Relaxed structures: PtCu5

Films of PtCu5 with (100) faces were cut to different thicknesses. Each has the bulk's composition, and bare surfaces. The in-plane lattice was held at the bulk's, and all atoms relaxed.

PtCu5 (C2/m), relaxed in r2SCAN (VASP):
{"group": "C2/m", "cell": {"a": 10.748, "b": 2.692, "c": 5.231, "beta": 104.01}, "sites": [["Cu", "2d", 0, 0.5, 0.5], ["Cu", "4i", 0.1699, 0, 0.3414], ["Cu", "4i", 0.1708, 0, 0.8285], ["Pt", "2b", 0, 0.5, 0]]}

PtCu5 (C2/m), relaxed in PBEsol (Quantum ESPRESSO):
{"group": "C2/m", "cell": {"a": 10.714, "b": 2.669, "c": 5.196, "beta": 103.97}, "sites": [["Cu", "2d", 0, 0.5, 0.5], ["Cu", "4i", 0.1697, 0, 0.3412], ["Cu", "4i", 0.1707, 0, 0.8288], ["Pt", "2b", 0, 0.5, 0]]}

The (100) surface of PtCu5 (C2/m), 5.2 Å film, relaxed in r2SCAN (VASP):
6
Lattice="2.693 0 0 0 5.2301 0 0 0 16.5671" pbc="T T F"
Cu 1.347 2.684 6.57
Cu 1.347 5.153 6.57
Pt 0 1.304 8.284
Cu 0 3.919 8.284
Cu 1.347 2.684 9.997
Cu 1.347 5.153 9.997

The (100) surface of PtCu5 (C2/m), 5.2 Å film, relaxed in PBEsol (Quantum ESPRESSO):
6
Lattice="2.6691 0 0 0 5.1961 0 0 0 16.5671" pbc="T T F"
Cu 1.335 2.662 6.566
Cu 1.335 5.124 6.566
Pt 0 1.295 8.284
Cu 0 3.893 8.284
Cu 1.335 2.662 10.001
Cu 1.335 5.124 10.001

The (100) surface of PtCu5 (C2/m), 10.5 Å film, relaxed in r2SCAN (VASP):
12
Lattice="2.693 0 0 0 5.2301 0 0 0 21.7981" pbc="T T F"
Cu 1.347 2.704 6.585
Cu 1.347 5.131 6.584
Pt 0 1.304 8.259
Cu 0 3.92 8.326
Cu 1.347 2.632 10.068
Cu 1.347 5.206 10.074
Cu 0 1.278 11.73
Cu 0 3.935 11.724
Pt 1.347 2.606 13.539
Cu 1.347 5.22 13.472
Cu 0 1.207 15.213
Cu 0 4.009 15.214

The (100) surface of PtCu5 (C2/m), 10.5 Å film, relaxed in PBEsol (Quantum ESPRESSO):
12
Lattice="2.6691 0 0 0 5.1961 0 0 0 21.7981" pbc="T T F"
Cu 1.335 2.677 6.575
Cu 1.335 5.108 6.574
Pt 0 1.296 8.262
Cu 0 3.894 8.316
Cu 1.335 2.616 10.065
Cu 1.335 5.17 10.067
Cu 0 1.269 11.733
Cu 0 3.911 11.731
Pt 1.335 2.589 13.536
Cu 1.335 5.187 13.482
Cu 0 1.209 15.223
Cu 0 3.973 15.224

The (100) surface of PtCu5 (C2/m), 15.7 Å film, relaxed in r2SCAN (VASP):
18
Lattice="2.693 0 0 0 5.2301 0 0 0 27.0291" pbc="T T F"
Cu 1.347 2.699 6.593
Cu 1.347 5.135 6.596
Pt 0 1.305 8.273
Cu 0 3.917 8.328
Cu 1.347 2.635 10.08
Cu 1.347 5.202 10.071
Cu 0 1.264 11.739
Cu 0 3.95 11.737
Pt 1.347 2.607 13.515
Cu 1.347 5.222 13.515
Cu 0 1.265 15.292
Cu 0 3.95 15.291
Cu 1.347 2.579 16.949
Cu 1.347 0.013 16.958
Cu 0 1.298 18.701
Pt 0 3.909 18.756
Cu 1.347 0.08 20.433
Cu 1.347 2.515 20.436

The (100) surface of PtCu5 (C2/m), 15.7 Å film, relaxed in PBEsol (Quantum ESPRESSO):
18
Lattice="2.6691 0 0 0 5.1961 0 0 0 27.0291" pbc="T T F"
Cu 1.335 2.672 6.574
Cu 1.335 5.107 6.577
Pt 0 1.295 8.265
Cu 0 3.89 8.312
Cu 1.335 2.616 10.072
Cu 1.335 5.166 10.062
Cu 0 1.258 11.735
Cu 0 3.921 11.736
Pt 1.335 2.59 13.515
Cu 1.335 5.188 13.515
Cu 0 1.259 15.293
Cu 0 3.923 15.294
Cu 1.335 0.015 16.967
Cu 1.335 2.564 16.957
Cu 0 1.291 18.717
Pt 0 3.885 18.764
Cu 1.335 0.073 20.452
Cu 1.335 2.508 20.455

The (100) surface of PtCu5 (C2/m), 20.9 Å film, relaxed in r2SCAN (VASP):
24
Lattice="2.693 0 0 0 5.2301 0 0 0 32.2602" pbc="T T F"
Cu 1.347 2.715 6.619
Cu 1.347 5.147 6.62
Pt 0 1.315 8.298
Cu 0 3.928 8.36
Cu 1.347 2.643 10.11
Cu 1.347 5.213 10.103
Cu 0 1.272 11.769
Cu 0 3.959 11.765
Pt 1.347 2.615 13.536
Cu 1.347 5.225 13.534
Cu 0 1.263 15.297
Cu 0 3.954 15.313
Cu 1.347 2.564 16.947
Cu 1.347 0.024 16.963
Cu 0 1.292 18.726
Pt 0 3.903 18.724
Cu 1.347 0.016 20.491
Cu 1.347 2.559 20.496
Cu 0 1.305 22.157
Cu 0 3.875 22.15
Cu 1.347 2.59 23.9
Pt 1.347 5.202 23.962
Cu 0 1.371 25.641
Cu 0 3.803 25.641

The (100) surface of PtCu5 (C2/m), 20.9 Å film, relaxed in PBEsol (Quantum ESPRESSO):
24
Lattice="2.6691 0 0 0 5.1961 0 0 0 32.2602" pbc="T T F"
Cu 1.335 2.677 6.596
Cu 1.335 5.109 6.599
Pt 0 1.297 8.284
Cu 0 3.892 8.334
Cu 1.335 2.616 10.09
Cu 1.335 5.168 10.081
Cu 0 1.257 11.753
Cu 0 3.922 11.75
Pt 1.335 2.592 13.525
Cu 1.335 5.187 13.527
Cu 0 1.257 15.293
Cu 0 3.923 15.305
Cu 1.335 0.022 16.967
Cu 1.335 2.553 16.955
Cu 0 1.289 18.733
Pt 0 3.884 18.735
Cu 1.335 0.022 20.507
Cu 1.335 2.553 20.51
Cu 0 1.307 22.18
Cu 0 3.859 22.17
Cu 1.335 2.584 23.926
Pt 1.335 5.179 23.977
Cu 0 1.366 25.661
Cu 0 3.798 25.665
